Relaxed structures: Ti4Zr2C5

In Ti4Zr2C5, one Zr atom in 6 was replaced by Na or Nb. All runs used one cell of 33 atoms, in which the atoms and the lattice relaxed.

Ti4Zr2C5 (C2/m), relaxed in r2SCAN:
{"group": "C2/m", "cell": {"a": 6.003, "b": 3.467, "c": 13.633, "beta": 98.45}, "sites": [["C", "2a", 0, 0, 0], ["C", "4i", 0.1384, 0, 0.4154], ["C", "4i", 0.2369, 0.5, 0.2107], ["Ti", "4i", 0.088, 0, 0.2638], ["Ti", "4i", 0.1918, 0, 0.5749], ["Zr", "4i", 0.1356, 0.5, 0.9071]]}

Ti4Zr2C5 (C2/m), relaxed in PBEsol:
{"group": "C2/m", "cell": {"a": 5.966, "b": 3.446, "c": 13.487, "beta": 98.49}, "sites": [["C", "2a", 0, 0, 0], ["C", "4i", 0.1387, 0, 0.4162], ["C", "4i", 0.2365, 0.5, 0.2092], ["Ti", "4i", 0.0879, 0, 0.2634], ["Ti", "4i", 0.192, 0, 0.5758], ["Zr", "4i", 0.1355, 0.5, 0.9068]]}

Ti4Zr2C5 (C2/m), relaxed in r2SCAN+D3(BJ):
{"group": "C2/m", "cell": {"a": 5.982, "b": 3.455, "c": 13.56, "beta": 98.47}, "sites": [["C", "2a", 0, 0, 0], ["C", "4i", 0.1385, 0, 0.4156], ["C", "4i", 0.237, 0.5, 0.2108], ["Ti", "4i", 0.088, 0, 0.2638], ["Ti", "4i", 0.1919, 0, 0.5753], ["Zr", "4i", 0.1356, 0.5, 0.9069]]}

Na substituting for Zr in Ti4Zr2C5 (C2/m), 1 in 6, relaxed in r2SCAN:
33
Lattice="-5.2465 3.0293 0 5.2463 3.0289 -0.0001 -1.7486 -1.0096 -13.3232" pbc="T T T"
Zr 1.749 1.01 -12.113
Zr 0 4.039 -12.113
Na -1.749 1.009 -12.04
C -5.171 2.986 -10.309
C 1.673 2.986 -10.31
C -1.749 3.117 -10.309
Ti -3.437 1.985 -9.839
Ti -0.06 1.985 -9.84
Ti 3.498 2.089 -9.839
C -3.482 2.011 -7.793
C -0.016 2.01 -7.795
C 3.498 2.038 -7.793
Ti -5.23 3.019 -7.73
Ti -1.75 3.048 -7.73
Ti 1.735 3.021 -7.73
Ti -3.492 2.016 -5.669
Ti -0.006 2.016 -5.682
Ti 3.498 2.026 -5.669
C -5.24 3.027 -5.56
C -1.748 3.036 -5.56
C 1.742 3.025 -5.561
Ti -5.243 3.023 -3.518
Ti -1.753 3.035 -3.518
Ti 1.749 3.029 -3.519
C -3.496 2.018 -2.878
C 3.497 2.021 -2.878
C -0.002 2.019 -2.77
Zr -1.688 1.045 -1.253
Zr 1.686 1.046 -1.249
Zr 0 3.967 -1.249
C -1.853 3.089 -0.01
C 1.852 3.089 -0.009
C 0 5.938 -0.01

Na substituting for Zr in Ti4Zr2C5 (C2/m), 1 in 6, relaxed in PBEsol:
33
Lattice="-5.2152 3.0112 0 5.215 3.0109 -0.0001 -1.7382 -1.0035 -13.166" pbc="T T T"
Zr 1.739 1.004 -11.952
Zr 0 4.015 -11.952
Na -1.739 1.003 -11.908
C -5.131 2.963 -10.205
C 1.654 2.963 -10.206
C -1.738 3.108 -10.205
Ti -3.405 1.966 -9.734
Ti -0.071 1.966 -9.734
Ti 3.477 2.09 -9.734
C -3.459 1.997 -7.699
C -0.017 1.997 -7.7
C 3.477 2.028 -7.699
Ti -5.197 3 -7.649
Ti -1.739 3.033 -7.649
Ti 1.722 3.002 -7.649
Ti -3.471 2.004 -5.592
Ti -0.006 2.004 -5.602
Ti 3.477 2.014 -5.592
C -5.208 3.008 -5.504
C -1.737 3.019 -5.504
C 1.731 3.007 -5.505
Ti -5.212 3.004 -3.472
Ti -1.743 3.018 -3.472
Ti 1.739 3.011 -3.472
C -3.475 2.006 -2.821
C 3.477 2.009 -2.821
C -0.002 2.006 -2.726
Zr -1.684 1.035 -1.239
Zr 1.682 1.036 -1.235
Zr 0 3.95 -1.235
C -1.838 3.069 -0.009
C 1.837 3.068 -0.008
C 0 5.907 -0.009

Na substituting for Zr in Ti4Zr2C5 (C2/m), 1 in 6, relaxed in r2SCAN+D3(BJ):
33
Lattice="-5.2273 3.0182 0 5.2271 3.0179 -0.0001 -1.7422 -1.0059 -13.2456" pbc="T T T"
Na -1.743 1.006 -11.969
Zr 1.743 1.006 -12.034
Zr 0 4.024 -12.034
C -5.15 2.974 -10.256
C 1.666 2.974 -10.257
C -1.742 3.107 -10.256
Ti -3.421 1.975 -9.788
Ti -0.064 1.975 -9.788
Ti 3.485 2.086 -9.788
C -3.468 2.003 -7.748
C -0.016 2.003 -7.75
C 3.485 2.031 -7.749
Ti -5.211 3.008 -7.69
Ti -1.743 3.038 -7.69
Ti 1.728 3.009 -7.689
Ti -3.479 2.009 -5.632
Ti -0.006 2.009 -5.644
Ti 3.485 2.019 -5.632
C -5.221 3.016 -5.529
C -1.741 3.025 -5.529
C 1.735 3.014 -5.53
Ti -5.224 3.012 -3.495
Ti -1.746 3.024 -3.495
Ti 1.743 3.018 -3.496
C -3.483 2.011 -2.858
C 3.485 2.014 -2.859
C -0.002 2.011 -2.755
Zr -1.683 1.041 -1.243
Zr 1.681 1.041 -1.24
Zr 0 3.953 -1.24
C -1.842 3.076 -0.007
C 1.841 3.075 -0.006
C 0 5.921 -0.007

Nb substituting for Zr in Ti4Zr2C5 (C2/m), 1 in 6, relaxed in r2SCAN:
33
Lattice="-5.1873 2.9952 -0.0001 5.1871 2.9948 0.0003 -1.7295 -0.9985 -13.4134" pbc="T T T"
C -1.73 -0.967 -13.38
C -3.431 1.981 -13.38
C -0.028 1.981 -13.379
Nb -1.73 0.998 -12.218
Zr 1.729 0.998 -12.148
Zr -0.001 3.993 -12.148
C -5.183 2.992 -10.632
C -1.73 3.001 -10.632
C 1.724 2.992 -10.632
Ti -3.44 1.986 -9.906
Ti -0.019 1.986 -9.906
Ti 3.458 2.018 -9.906
C -3.456 1.995 -7.856
C -0.003 1.995 -7.857
C 3.458 1.999 -7.856
Ti -5.185 2.994 -7.726
Ti -1.729 2.998 -7.726
Ti 1.726 2.993 -7.726
Ti -3.458 1.996 -5.706
Ti -0.001 1.996 -5.708
Ti 3.458 1.997 -5.706
C 0 0 -5.57
C -1.729 2.995 -5.57
C 1.728 2.994 -5.57
Ti 0 0.002 -3.522
Ti -1.727 2.994 -3.522
Ti 1.726 2.993 -3.522
C -3.458 1.997 -2.806
C 0 1.996 -2.802
C 3.458 1.997 -2.805
Zr -1.74 0.992 -1.205
Zr -3.448 3.987 -1.205
Zr 0 4.006 -1.204

Nb substituting for Zr in Ti4Zr2C5 (C2/m), 1 in 6, relaxed in PBEsol:
33
Lattice="-5.1519 2.9744 -0.0001 5.1519 2.9745 0.0002 -1.7177 -0.9917 -13.2843" pbc="T T T"
C -1.718 -0.957 -13.25
C -3.405 1.965 -13.25
C -0.03 1.965 -13.249
Nb -1.718 0.991 -12.087
Zr 1.717 0.991 -12.033
Zr -0.001 3.966 -12.033
C -0.003 0.001 -10.555
C -1.718 2.971 -10.555
C 1.72 2.976 -10.555
Ti -3.423 1.976 -9.815
Ti -0.012 1.976 -9.815
Ti 3.434 1.997 -9.814
C -3.433 1.982 -7.77
C -0.002 1.982 -7.77
C 3.434 1.985 -7.769
Ti -5.15 2.973 -7.661
Ti -1.717 2.977 -7.661
Ti 1.715 2.973 -7.66
Ti -3.435 1.983 -5.64
Ti -0.001 1.983 -5.642
Ti 3.434 1.983 -5.64
C 0 0 -5.528
C -1.717 2.975 -5.528
C 1.716 2.974 -5.528
Ti 0 0.003 -3.484
Ti -1.715 2.973 -3.484
Ti 1.715 2.973 -3.484
C -3.435 1.983 -2.755
C 0 1.983 -2.753
C 3.435 1.983 -2.755
Zr -1.727 0.986 -1.198
Zr -3.425 3.96 -1.198
Zr 0 3.977 -1.198

Nb substituting for Zr in Ti4Zr2C5 (C2/m), 1 in 6, relaxed in r2SCAN+D3(BJ):
33
Lattice="-5.1683 2.9843 -0.0002 5.168 2.9837 0.0003 -1.7233 -0.9949 -13.3431" pbc="T T T"
C -1.723 -0.965 -13.31
C -3.42 1.974 -13.31
C -0.027 1.974 -13.309
Nb -1.724 0.994 -12.146
Zr 1.722 0.994 -12.083
Zr -0.001 3.979 -12.083
C -5.165 2.982 -10.576
C -1.724 2.988 -10.576
C 1.719 2.982 -10.577
Ti -3.429 1.979 -9.855
Ti -0.017 1.979 -9.855
Ti 3.445 2.008 -9.854
C -3.443 1.988 -7.813
C -0.003 1.988 -7.814
C 3.445 1.992 -7.813
Ti -5.166 2.983 -7.69
Ti -1.723 2.987 -7.69
Ti 1.72 2.982 -7.69
Ti -3.446 1.989 -5.672
Ti -0.001 1.989 -5.673
Ti 3.445 1.989 -5.671
C 0 0 -5.544
C -1.723 2.984 -5.544
C 1.721 2.983 -5.543
Ti 0 0.002 -3.503
Ti -1.721 2.983 -3.503
Ti 1.72 2.983 -3.503
C -3.445 1.989 -2.791
C 0 1.989 -2.787
C 3.445 1.989 -2.791
Zr -1.732 0.989 -1.201
Zr -3.436 3.973 -1.201
Zr 0 3.99 -1.2
